Relaxed structures: MgH2

A uniaxial stress strained MgH2 along [110]. Positive strain is tensile. The atoms and the rest of the lattice relaxed, so that the only stress is the imposed one.

MgH2 (P42/mnm), relaxed in AM05 (ABINIT):
{"group": "P4_2/mnm", "cell": {"a": 4.504, "c": 3.012}, "sites": [["H", "4f", 0.1956, 0.8044, 0.5], ["Mg", "2a", 0, 0, 0]]}

MgH2 (P42/mnm), -1% uniaxial strain along [110], relaxed in PBEsol (Quantum ESPRESSO) (doubtful):
{"group": "Cmmm", "cell": {"a": 6.261, "b": 6.323, "c": 3.015}, "sites": [["H", "4g", 0.1951, 0.5, 0], ["H", "4j", 0, 0.1955, 0.5], ["Mg", "2a", 0, 0, 0], ["Mg", "2c", 0, 0.5, 0.5]]}

MgH2 (P42/mnm), -1% uniaxial strain along [110], relaxed in AM05 (ABINIT):
{"group": "Cmmm", "cell": {"a": 6.305, "b": 6.366, "c": 3.02}, "sites": [["H", "4g", 0.1953, 0.5, 0], ["H", "4j", 0, 0.1956, 0.5], ["Mg", "2a", 0, 0, 0], ["Mg", "2c", 0, 0.5, 0.5]]}

MgH2 (P42/mnm), -0.5% uniaxial strain along [110], relaxed in PBEsol (Quantum ESPRESSO) (doubtful):
{"group": "Cmmm", "cell": {"a": 6.292, "b": 6.323, "c": 3.011}, "sites": [["H", "4g", 0.1954, 0.5, 0], ["H", "4j", 0, 0.1955, 0.5], ["Mg", "2a", 0, 0, 0], ["Mg", "2c", 0, 0.5, 0.5]]}

MgH2 (P42/mnm), -0.5% uniaxial strain along [110], relaxed in AM05 (ABINIT):
{"group": "Cmmm", "cell": {"a": 6.337, "b": 6.367, "c": 3.016}, "sites": [["H", "4g", 0.1954, 0.5, 0], ["H", "4j", 0, 0.1956, 0.5], ["Mg", "2a", 0, 0, 0], ["Mg", "2c", 0, 0.5, 0.5]]}

MgH2 (P42/mnm), +0.5% uniaxial strain along [110], relaxed in PBEsol (Quantum ESPRESSO) (doubtful):
{"group": "Cmmm", "cell": {"a": 6.326, "b": 6.356, "c": 3.003}, "sites": [["H", "4h", 0.1955, 0, 0.5], ["H", "4i", 0, 0.3043, 0], ["Mg", "2a", 0, 0, 0], ["Mg", "2c", 0, 0.5, 0.5]]}

MgH2 (P42/mnm), +0.5% uniaxial strain along [110], relaxed in AM05 (ABINIT):
{"group": "Cmmm", "cell": {"a": 6.37, "b": 6.401, "c": 3.009}, "sites": [["H", "4h", 0.1956, 0, 0.5], ["H", "4i", 0, 0.3043, 0], ["Mg", "2a", 0, 0, 0], ["Mg", "2c", 0, 0.5, 0.5]]}

MgH2 (P42/mnm), +1% uniaxial strain along [110], relaxed in PBEsol (Quantum ESPRESSO) (doubtful):
{"group": "Cmmm", "cell": {"a": 6.329, "b": 6.387, "c": 3.0}, "sites": [["H", "4h", 0.1955, 0, 0.5], ["H", "4i", 0, 0.3042, 0], ["Mg", "2a", 0, 0, 0], ["Mg", "2c", 0, 0.5, 0.5]]}

MgH2 (P42/mnm), +1% uniaxial strain along [110], relaxed in AM05 (ABINIT):
{"group": "Cmmm", "cell": {"a": 6.371, "b": 6.433, "c": 3.006}, "sites": [["H", "4h", 0.1955, 0, 0.5], ["H", "4i", 0, 0.3042, 0], ["Mg", "2a", 0, 0, 0], ["Mg", "2c", 0, 0.5, 0.5]]}

MgH2 (P42/mnm), +1% uniaxial strain along [110], other dimensions held, relaxed in PBEsol (Quantum ESPRESSO) (doubtful):
{"group": "Cmmm", "cell": {"a": 6.324, "b": 6.387, "c": 3.006}, "sites": [["H", "4h", 0.1954, 0, 0.5], ["H", "4i", 0, 0.3043, 0], ["Mg", "2a", 0, 0, 0], ["Mg", "2c", 0, 0.5, 0.5]]}

MgH2 (P42/mnm), +1% uniaxial strain along [110], other dimensions held, relaxed in AM05 (ABINIT):
{"group": "Cmmm", "cell": {"a": 6.369, "b": 6.433, "c": 3.012}, "sites": [["H", "4h", 0.1955, 0, 0.5], ["H", "4i", 0, 0.3043, 0], ["Mg", "2a", 0, 0, 0], ["Mg", "2c", 0, 0.5, 0.5]]}
